Relaxed structures: Na2TaNbO6

In Na2TaNbO6, every Na atom was replaced by Li or Rb. Each began in the structure of Na2TaNbO6, and the atoms and the lattice relaxed within its symmetry.

Rb2TaNbO6 (P4/mmm), unstable to distortion according to a learned potential, relaxed in PBE (VASP):
{"group": "P4/mmm", "cell": {"a": 4.069, "c": 8.139}, "sites": [["Nb", "1d", 0.5, 0.5, 0.5], ["O", "2e", 0, 0.5, 0.5], ["O", "2f", 0, 0.5, 0], ["O", "2h", 0.5, 0.5, 0.2501], ["Rb", "2g", 0, 0, 0.2511], ["Ta", "1c", 0.5, 0.5, 0]]}
